Mg2EuCu9 (P63/mmc)

The starting structure is Materials Project mp-13223.

Method
VASP relaxed the atoms and the lattice in PBE+U, with PBE PAW potentials (Mg, Cu, Eu), a 520 eV cutoff, Gaussian smearing of 0.1 eV, U = 6 eV on Eu f and 6×6×2 k-points along the computed cell's own vectors. The spins are collinear and spin–orbit coupling is left out, so no moment has an orbital part. An atom's moment is the part within a sphere round it, so the atoms' moments needn't add up to the cell's. In a test, a search of spin orders like the one below ended with antiparallel spins for three in four known antiferromagnets, and with parallel ones for seven in eight ferromagnets.

Computing times, on virtual CPUs of a shared Intel Xeon server
Method | k-points | Work | Runs | Total CPU time
PBE+U (VASP) | 6×6×2 | 1 cell of 24 atoms, relaxed | 4 | 22 h
A total includes any relaxation, mostly from another method's geometry, and further runs for band edges, spin states, other properties or references, whose cells and meshes can differ.

The PBE+U formation energy is against the pure elements, each relaxed by the same method, and has no fitted corrections. In a test on known compounds, such values lay typically 0.05 eV per atom from measured enthalpies, and over 0.18 in one case of ten. It doesn't show whether the crystal is stable against other compounds.

Results
Property | Method and value
Net spin moment of the 24-atom cell | PBE+U gives 0.00 μB
Formation energy | PBE+U gives −0.118 eV/atom
Volume | PBE+U gives 15.27 Å³ per atom

In PBE+U the state given has antiparallel spins that cancel, and no gap or one of under 0.1 eV. Its spins started with sizes of 7 μB on Eu. The crystal was first relaxed from a start with parallel spins, and one other pattern of signs was then tried at that geometry. That lay 2 meV per atom of Eu below the first state, so it was relaxed in its turn and is the one given. The first had parallel spins, with a net moment of 14.34 μB for this cell. So small a difference leaves the true order open. The relaxation kept the symmetry of the atoms and their starting spins. Any distortions of under 0.02 Å were then averaged out.

Structure
The crystal is hexagonal (P63/mmc). Its 24-atom cell in extended XYZ format, in Å:
24
Lattice="5.1171 0 0 -2.5586 4.4315 0 0 0 16.1559" pbc="T T T"
Mg 0 2.954 15.648
Mg 2.559 1.477 7.57
Mg 0 2.954 8.586
Mg 2.559 1.477 0.508
Cu 2.559 1.477 12.117
Cu 0 2.954 4.039
Cu 2.559 2.938 14.188
Cu 1.293 0.747 14.188
Cu 0 0 4.039
Cu 0 0 12.117
Cu 0 0 8.078
Cu 0 0 0
Cu 1.293 0.747 10.046
Cu 0 1.493 1.968
Cu -1.265 3.685 1.968
Cu 3.824 0.747 10.046
Cu 2.559 2.938 10.046
Cu 1.265 3.685 6.11
Cu 0 1.493 6.11
Cu 1.265 3.685 1.968
Cu -1.265 3.685 6.11
Cu 3.824 0.747 14.188
Eu 0 2.954 12.117
Eu 2.559 1.477 4.039

Spin moments in μB, in the same order of atoms:
PBE+U: 0.00 0.00 0.00 0.00 0.00 0.00 0.01 0.01 0.00 0.00 0.00 0.00 0.01 −0.01 −0.01 0.01 0.01 −0.01 −0.01 −0.01 −0.01 0.01 6.71 −6.71